Al2CO (Ima2)

Al2CO was built from Al2CS (R3m; itself made from GaSb by substitution) by replacing S by O, then rearranging the C and O atoms into a pattern of space group Ima2.

The geometry is from PBE+D3(BJ) (Quantum ESPRESSO, 40 Ry cutoff) under symmetry constraints. Single-point runs followed with r2SCAN (VASP). Values from the machine-learned potential SevenNet-l3i5+D3(BJ) follow a separate relaxation.

Computing times, on virtual CPUs of a shared server
Method | k-points | One run
PBE+D3(BJ) (Quantum ESPRESSO) | 5×5×5 | 3.4 min on 1 CPU
r2SCAN (VASP) | 5×5×5 | not given
HSEsol (VASP) | 3×3×3 | not given
SevenNet-l3i5+D3(BJ) | n/a | 1.5 s on 1 CPU
One run is the wall time to compute the 16-atom cell from scratch, at fixed geometry with those k-points, plus any analysis of its bands, orbitals and charges, which differs between methods.

The formation energy's elemental references include diamond-cubic C.

The crystal is orthorhombic (Ima2). Its primitive cell in fractional coordinates:
a, b, c = 6.391, 6.263, 6.391 Å; α, β, γ = 60.66°, 59.41°, 60.66°
C 0.6309 0.1264 0.6309
C 0.6291 0.6347 0.1291
C 0.1309 0.1264 0.1309
C 0.1291 0.1218 0.6291
O 0.1275 0.626 0.6275
O 0.1309 0.6264 0.1309
O 0.6275 0.1337 0.1275
O 0.6309 0.6264 0.6309
Al 0.0102 0.0202 0.9947
Al 0.0102 0.4896 0.5102
Al 0.4947 0.0202 0.5102
Al 0.5102 0.5045 0.0102
Al 0.4958 0.0037 0.9958
Al 0.5102 0.4896 0.4947
Al 0.9958 0.0194 0.4958
Al 0.9947 0.4896 0.0102

Method | Band gap (eV) | Formation energy (eV/atom) | Volume per atom (Å³) | Bulk modulus (GPa)
PBE+D3(BJ) | 0.00 | −1.166 | 11.37 | n/a
SevenNet-l3i5+D3(BJ) | n/a | −1.226 | 11.34 | 174
r2SCAN | 0.23 | n/a | n/a | n/a

It has no band gap in PBE+D3(BJ).

At 0 K, SevenNet-l3i5+D3(BJ) finds no imaginary vibration at the zone centre. In PBE+D3(BJ) another ordering, of space group P-4m2, lies 101 meV/atom lower.